Monoclinic CsNa2SbSe3S from first principles

This crystal was modelled from CsNa2SbSe4 (I-42m) by replacing 25% of the Se by S in an ordered pattern.

How was it computed?
We optimised the atoms and lattice with plane-wave r2SCAN in our DFT code, keeping the symmetry. We then ran the hybrid HSE06 (VASP) on the result. For comparison we relaxed it with PBEsol (our DFT code).

Computing times, on virtual CPUs of a shared Intel Xeon server
Method | k-points | One run
r2SCAN (our DFT code) | 4×4×4 | 2.5 min on 1 CPU
PBEsol (our DFT code) | 4×4×4 | 85 s on 1 CPU
r2SCAN+SOC (our DFT code) | 4×4×4 | 2.1 min on 4 CPUs
HSE06 (VASP) | 3×3×3 | not given
DD-r2SCANH (VASP) | 3×3×3 | not given
One run is the wall time to compute the 8-atom cell from scratch, at fixed geometry with those k-points, plus any analysis of its bands, orbitals and charges, which differs between methods. One run of DD-r2SCANH (VASP) leaves out the run for its permittivity.

Spin-orbit coupling is left out of the properties listed below, though the crystal holds Sb. The formation energy's elemental references include the S8 molecule.

What does the calculation predict?
Band gap (eV): r2SCAN gives 2.09, HSE06 gives 2.75, PBEsol gives 1.61
Formation energy (eV/atom): r2SCAN gives −0.971, PBEsol gives −0.777
Volume per atom (Å³): r2SCAN gives 32.87, PBEsol gives 31.75
Mean static permittivity: r2SCAN gives 7.2, PBEsol gives 8.2
Bulk modulus (GPa): PBEsol gives 17

In r2SCAN the gap is direct; the valence edge is mainly Se p; the conduction edge is mainly Se p and Sb s. The hybrid DD-r2SCANH in the program VASP disagrees on the band gap, giving 3.66 eV.

What is known of its stability?
At 0 K, r2SCAN finds no imaginary vibration at the zone centre.

Where are the atoms?
The crystal is monoclinic (Cm). Its primitive cell in extended XYZ format, in Å:
8
Lattice="-3.82 3.8707 4.5525 3.8707 -3.82 4.5525 3.7298 3.7298 -4.5097" pbc="T T T"
Na 0.025 3.76 2.449
Na 3.76 0.025 2.449
S 1.394 1.394 3.11
Se 1.527 -1.396 5.88
Se 2.321 2.321 -1.387
Se -1.396 1.527 5.88
Sb 0.054 0.054 4.497
Cs 3.732 3.732 4.565